Relaxed structures: TaCo2Al

The amount of Cu in TaCo2Al was varied, by putting it in place of one Co atom in cells of 32, 16 and 8 atoms. In each cell the atoms and the lattice relaxed.

TaCo2Al (P4/mmm), relaxed in PBEsol (VASP):
{"group": "P4/mmm", "cell": {"a": 2.777, "c": 6.468}, "sites": [["Al", "1a", 0, 0, 0], ["Co", "2h", 0.5, 0.5, 0.2274], ["Ta", "1b", 0, 0, 0.5]]}

Cu substituting for Co in TaCo2Al (P4/mmm), 6.25% Cu, relaxed in PBEsol (VASP):
{"group": "I4mm", "cell": {"a": 7.848, "c": 13.023}, "sites": [["Al", "8d", 0, 0.2496, 0.5004], ["Al", "8d", 0, 0.2539, 0.9975], ["Co", "2a", 0, 0, 0.3856], ["Co", "2a", 0, 0, 0.6124], ["Co", "2a", 0, 0, 0.8875], ["Co", "4b", 0, 0.5, 0.1133], ["Co", "4b", 0, 0.5, 0.3867], ["Co", "8c", 0.2483, 0.2483, 0.1142], ["Co", "8c", 0.2499, 0.2499, 0.8871], ["Cu", "2a", 0, 0, 0.1099], ["Ta", "8d", 0, 0.2487, 0.7489], ["Ta", "8d", 0, 0.2533, 0.253]]}

Cu substituting for Co in TaCo2Al (P4/mmm), 12.5% Cu, relaxed in PBEsol (VASP):
{"group": "I4mm", "cell": {"a": 5.545, "c": 13.104}, "sites": [["Al", "8c", 0.2457, 0.2457, 0.7478], ["Co", "2a", 0, 0, 0.1396], ["Co", "2a", 0, 0, 0.6336], ["Co", "2a", 0, 0, 0.8637], ["Co", "4b", 0, 0.5, 0.1376], ["Co", "4b", 0, 0.5, 0.3644], ["Cu", "2a", 0, 0, 0.3594], ["Ta", "8c", 0.2479, 0.2479, 0.0021]]}

Cu substituting for Co in TaCo2Al (P4/mmm), 25% Cu, spin-polarized, relaxed in PBEsol (VASP):
8
Lattice="-2.7827 2.7827 0 -2.7827 -2.7827 0 2.7827 0 6.5817" pbc="T T T"
Cu -1.391 -1.391 1.454
Co -1.391 1.391 1.517
Ta -2.783 0 3.34
Ta 0 0 3.34
Co -1.391 -1.391 5.104
Co -1.391 1.391 5.098
Al -2.783 0 6.527
Al 0 0 6.527
